Relaxed structures: Sn3Ge3Se2Te4

In Sn3Ge3Se2Te4, a fraction x of the Se atoms was replaced by S. Every composition used one cell of 12 atoms with 2 of these sites, and the atoms and the lattice relaxed.

Sn3Ge3Se2Te4 (Cm), relaxed in PBEsol (our DFT code):
{"group": "Cm", "cell": {"a": 21.911, "b": 4.22, "c": 7.453, "beta": 109.07}, "sites": [["Ge", "2a", 0.0052, 0.5, 0.5279], ["Ge", "2a", 0.1678, 0, 0.5117], ["Ge", "2a", 0.3348, 0.5, 0.522], ["Se", "2a", 0.0847, 0.5, 0.2637], ["Se", "2a", 0.2514, 0, 0.2669], ["Sn", "2a", 0.0093, 0, 0.0405], ["Sn", "2a", 0.173, 0.5, 0.0525], ["Sn", "2a", 0.3322, 0, 0.0317], ["Te", "2a", 0.0847, 0, 0.7384], ["Te", "2a", 0.2446, 0.5, 0.7281], ["Te", "2a", 0.4147, 0, 0.7355], ["Te", "2a", 0.4187, 0.5, 0.27]]}

Sn3Ge3Se2Te4 (Cm), relaxed in optPBE-vdW (VASP):
{"group": "Cm", "cell": {"a": 22.409, "b": 4.315, "c": 7.879, "beta": 108.54}, "sites": [["Ge", "2a", 0.1632, 0, 0.4699], ["Ge", "2a", 0.331, 0.5, 0.4748], ["Ge", "2a", 0.4956, 0, 0.463], ["Se", "2a", 0.2502, 0.5, 0.7456], ["Se", "2a", 0.4155, 0, 0.7492], ["Sn", "2a", 0.1677, 0.5, 0.9582], ["Sn", "2a", 0.3268, 0, 0.9436], ["Sn", "2a", 0.4893, 0.5, 0.9519], ["Te", "2a", 0.0821, 0, 0.7386], ["Te", "2a", 0.0858, 0.5, 0.2705], ["Te", "2a", 0.2548, 0, 0.2775], ["Te", "2a", 0.4169, 0.5, 0.2683]]}

Sn3Ge3Se2Te4 (Cm), relaxed in AM05 (VASP):
{"group": "Cm", "cell": {"a": 21.95, "b": 4.227, "c": 7.484, "beta": 109.04}, "sites": [["Ge", "2a", 0.0048, 0.5, 0.5289], ["Ge", "2a", 0.168, 0, 0.5135], ["Ge", "2a", 0.3352, 0.5, 0.5226], ["Se", "2a", 0.0847, 0.5, 0.2618], ["Se", "2a", 0.2511, 0, 0.265], ["Sn", "2a", 0.0097, 0, 0.0415], ["Sn", "2a", 0.173, 0.5, 0.0525], ["Sn", "2a", 0.332, 0, 0.033], ["Te", "2a", 0.0844, 0, 0.7379], ["Te", "2a", 0.2448, 0.5, 0.7279], ["Te", "2a", 0.4147, 0, 0.7351], ["Te", "2a", 0.4187, 0.5, 0.2694]]}

Sn3Ge3Se2Te4 (Cm), relaxed in r2SCAN (our DFT code):
{"group": "Cm", "cell": {"a": 22.046, "b": 4.25, "c": 7.861, "beta": 108.42}, "sites": [["Ge", "2a", 0.1628, 0, 0.4681], ["Ge", "2a", 0.3308, 0.5, 0.4696], ["Ge", "2a", 0.4961, 0, 0.4602], ["Se", "2a", 0.2509, 0.5, 0.7501], ["Se", "2a", 0.4155, 0, 0.755], ["Sn", "2a", 0.1675, 0.5, 0.9541], ["Sn", "2a", 0.3268, 0, 0.944], ["Sn", "2a", 0.489, 0.5, 0.9503], ["Te", "2a", 0.082, 0, 0.7388], ["Te", "2a", 0.086, 0.5, 0.2729], ["Te", "2a", 0.2544, 0, 0.2788], ["Te", "2a", 0.4174, 0.5, 0.2691]]}

Sn3Ge3Se2Te4 (Cm), relaxed in PBE0 (our DFT code):
{"group": "Cm", "cell": {"a": 21.982, "b": 4.238, "c": 7.871, "beta": 108.39}, "sites": [["Ge", "2a", 0.1638, 0, 0.469], ["Ge", "2a", 0.3312, 0.5, 0.4722], ["Ge", "2a", 0.496, 0, 0.4609], ["Se", "2a", 0.2502, 0.5, 0.7473], ["Se", "2a", 0.4152, 0, 0.753], ["Sn", "2a", 0.1673, 0.5, 0.9534], ["Sn", "2a", 0.3266, 0, 0.9418], ["Sn", "2a", 0.4892, 0.5, 0.9499], ["Te", "2a", 0.0816, 0, 0.7387], ["Te", "2a", 0.0861, 0.5, 0.2742], ["Te", "2a", 0.2546, 0, 0.2802], ["Te", "2a", 0.4172, 0.5, 0.2704]]}

Sn3Ge3SeSTe4 (Cm), relaxed in optPBE-vdW (VASP) (doubtful: the cells may differ in a second way, such as a distortion that only some of them made, so their differences needn't come from the stated change):
{"group": "Cm", "cell": {"a": 23.571, "b": 4.294, "c": 7.434, "beta": 108.26}, "sites": [["Ge", "2a", 0.1603, 0, 0.4775], ["Ge", "2a", 0.3212, 0.5, 0.5032], ["Ge", "2a", 0.4837, 0, 0.4846], ["S", "2a", 0.2614, 0.5, 0.7318], ["Se", "2a", 0.4225, 0, 0.7345], ["Sn", "2a", 0.1627, 0.5, 0.9714], ["Sn", "2a", 0.3217, 0, 0.9482], ["Sn", "2a", 0.489, 0.5, 0.965], ["Te", "2a", 0.0861, 0, 0.7236], ["Te", "2a", 0.0931, 0.5, 0.2551], ["Te", "2a", 0.2588, 0, 0.2635], ["Te", "2a", 0.4187, 0.5, 0.2527]]}

Sn3Ge3SeSTe4 (Cm), relaxed in AM05 (VASP) (doubtful: the cells may differ in a second way, such as a distortion that only some of them made, so their differences needn't come from the stated change):
{"group": "Cm", "cell": {"a": 22.239, "b": 4.205, "c": 7.314, "beta": 108.76}, "sites": [["Ge", "2a", 0.0126, 0.5, 0.5181], ["Ge", "2a", 0.1747, 0, 0.4959], ["Ge", "2a", 0.3351, 0.5, 0.5184], ["S", "2a", 0.243, 0, 0.272], ["Se", "2a", 0.0808, 0.5, 0.2686], ["Sn", "2a", 0.0098, 0, 0.0337], ["Sn", "2a", 0.1776, 0.5, 0.0576], ["Sn", "2a", 0.3351, 0, 0.0264], ["Te", "2a", 0.0843, 0, 0.7464], ["Te", "2a", 0.2422, 0.5, 0.7348], ["Te", "2a", 0.4094, 0, 0.7405], ["Te", "2a", 0.4163, 0.5, 0.2767]]}

Sn3Ge3SeSTe4 (Cm), relaxed in r2SCAN (our DFT code) (doubtful: the cells may differ in a second way, such as a distortion that only some of them made, so their differences needn't come from the stated change):
{"group": "Cm", "cell": {"a": 23.576, "b": 4.23, "c": 7.3, "beta": 107.93}, "sites": [["Ge", "2a", 0.1582, 0, 0.8397], ["Ge", "2a", 0.3199, 0.5, 0.1385], ["Ge", "2a", 0.4827, 0, 0.4795], ["S", "2a", 0.264, 0.5, 0.7937], ["Se", "2a", 0.424, 0, 0.1124], ["Sn", "2a", 0.1618, 0.5, 0.3543], ["Sn", "2a", 0.3222, 0, 0.6927], ["Sn", "2a", 0.4886, 0.5, 0.0128], ["Te", "2a", 0.0859, 0, 0.4486], ["Te", "2a", 0.0938, 0.5, 0.9345], ["Te", "2a", 0.2585, 0, 0.2546], ["Te", "2a", 0.4194, 0.5, 0.5859]]}

Sn3Ge3SeSTe4 (Cm), relaxed in PBE0 (our DFT code) (doubtful: the cells may differ in a second way, such as a distortion that only some of them made, so their differences needn't come from the stated change):
{"group": "Cm", "cell": {"a": 23.59, "b": 4.216, "c": 7.29, "beta": 107.99}, "sites": [["Ge", "2a", 0.1588, 0, 0.8397], ["Ge", "2a", 0.3205, 0.5, 0.1388], ["Ge", "2a", 0.4829, 0, 0.4801], ["S", "2a", 0.2635, 0.5, 0.7938], ["Se", "2a", 0.4238, 0, 0.1132], ["Sn", "2a", 0.1615, 0.5, 0.3536], ["Sn", "2a", 0.3216, 0, 0.6924], ["Sn", "2a", 0.4882, 0.5, 0.0122], ["Te", "2a", 0.0859, 0, 0.4493], ["Te", "2a", 0.094, 0.5, 0.9338], ["Te", "2a", 0.259, 0, 0.2547], ["Te", "2a", 0.4195, 0.5, 0.5854]]}

Sn3Ge3S2Te4 (Cm), relaxed in PBEsol (our DFT code) (doubtful: the cells may differ in a second way, such as a distortion that only some of them made, so their differences needn't come from the stated change):
{"group": "Cm", "cell": {"a": 22.147, "b": 4.181, "c": 7.237, "beta": 108.94}, "sites": [["Ge", "2a", 0.0155, 0.5, 0.5055], ["Ge", "2a", 0.1724, 0, 0.492], ["Ge", "2a", 0.3352, 0.5, 0.519], ["S", "2a", 0.0784, 0.5, 0.2675], ["S", "2a", 0.2439, 0, 0.2748], ["Sn", "2a", 0.0122, 0, 0.0427], ["Sn", "2a", 0.1766, 0.5, 0.0587], ["Sn", "2a", 0.3351, 0, 0.0249], ["Te", "2a", 0.0846, 0, 0.7466], ["Te", "2a", 0.2401, 0.5, 0.7341], ["Te", "2a", 0.4106, 0, 0.744], ["Te", "2a", 0.4164, 0.5, 0.2793]]}

Sn3Ge3S2Te4 (Cm), relaxed in optPBE-vdW (VASP) (doubtful: the cells may differ in a second way, such as a distortion that only some of them made, so their differences needn't come from the stated change):
{"group": "Cm", "cell": {"a": 23.574, "b": 4.275, "c": 7.367, "beta": 108.08}, "sites": [["Ge", "2a", 0.1594, 0, 0.8431], ["Ge", "2a", 0.3224, 0.5, 0.1401], ["Ge", "2a", 0.4817, 0, 0.4666], ["S", "2a", 0.2611, 0.5, 0.7912], ["S", "2a", 0.4262, 0, 0.1152], ["Sn", "2a", 0.1628, 0.5, 0.3552], ["Sn", "2a", 0.3227, 0, 0.6967], ["Sn", "2a", 0.4865, 0.5, 0.0164], ["Te", "2a", 0.0857, 0, 0.4496], ["Te", "2a", 0.0921, 0.5, 0.9336], ["Te", "2a", 0.2601, 0, 0.2569], ["Te", "2a", 0.4183, 0.5, 0.5826]]}

Sn3Ge3S2Te4 (Cm), relaxed in AM05 (VASP) (doubtful: the cells may differ in a second way, such as a distortion that only some of them made, so their differences needn't come from the stated change):
{"group": "Cm", "cell": {"a": 22.25, "b": 4.187, "c": 7.251, "beta": 108.85}, "sites": [["Ge", "2a", 0.0157, 0.5, 0.5052], ["Ge", "2a", 0.173, 0, 0.4934], ["Ge", "2a", 0.3358, 0.5, 0.5205], ["S", "2a", 0.078, 0.5, 0.2663], ["S", "2a", 0.2429, 0, 0.2727], ["Sn", "2a", 0.0125, 0, 0.0438], ["Sn", "2a", 0.1764, 0.5, 0.0578], ["Sn", "2a", 0.3354, 0, 0.0254], ["Te", "2a", 0.0843, 0, 0.746], ["Te", "2a", 0.2404, 0.5, 0.7347], ["Te", "2a", 0.4104, 0, 0.7444], ["Te", "2a", 0.4164, 0.5, 0.2788]]}

Sn3Ge3S2Te4 (Cm), relaxed in r2SCAN (our DFT code) (doubtful: the cells may differ in a second way, such as a distortion that only some of them made, so their differences needn't come from the stated change):
{"group": "Cm", "cell": {"a": 23.607, "b": 4.213, "c": 7.223, "beta": 107.36}, "sites": [["Ge", "2a", 0.1573, 0, 0.8385], ["Ge", "2a", 0.3206, 0.5, 0.1371], ["Ge", "2a", 0.4811, 0, 0.4671], ["S", "2a", 0.2628, 0.5, 0.792], ["S", "2a", 0.4292, 0, 0.1201], ["Sn", "2a", 0.1617, 0.5, 0.3555], ["Sn", "2a", 0.3226, 0, 0.6929], ["Sn", "2a", 0.4867, 0.5, 0.0165], ["Te", "2a", 0.0855, 0, 0.4495], ["Te", "2a", 0.0931, 0.5, 0.9367], ["Te", "2a", 0.2597, 0, 0.2571], ["Te", "2a", 0.4186, 0.5, 0.5839]]}

Sn3Ge3S2Te4 (Cm), relaxed in PBE0 (our DFT code) (doubtful: the cells may differ in a second way, such as a distortion that only some of them made, so their differences needn't come from the stated change):
{"group": "Cm", "cell": {"a": 23.619, "b": 4.197, "c": 7.216, "beta": 107.51}, "sites": [["Ge", "2a", 0.1579, 0, 0.8391], ["Ge", "2a", 0.3214, 0.5, 0.138], ["Ge", "2a", 0.4813, 0, 0.4676], ["S", "2a", 0.2623, 0.5, 0.7921], ["S", "2a", 0.4287, 0, 0.12], ["Sn", "2a", 0.1614, 0.5, 0.3549], ["Sn", "2a", 0.3221, 0, 0.6934], ["Sn", "2a", 0.4863, 0.5, 0.016], ["Te", "2a", 0.0855, 0, 0.4499], ["Te", "2a", 0.0932, 0.5, 0.9357], ["Te", "2a", 0.2602, 0, 0.2572], ["Te", "2a", 0.4187, 0.5, 0.5831]]}
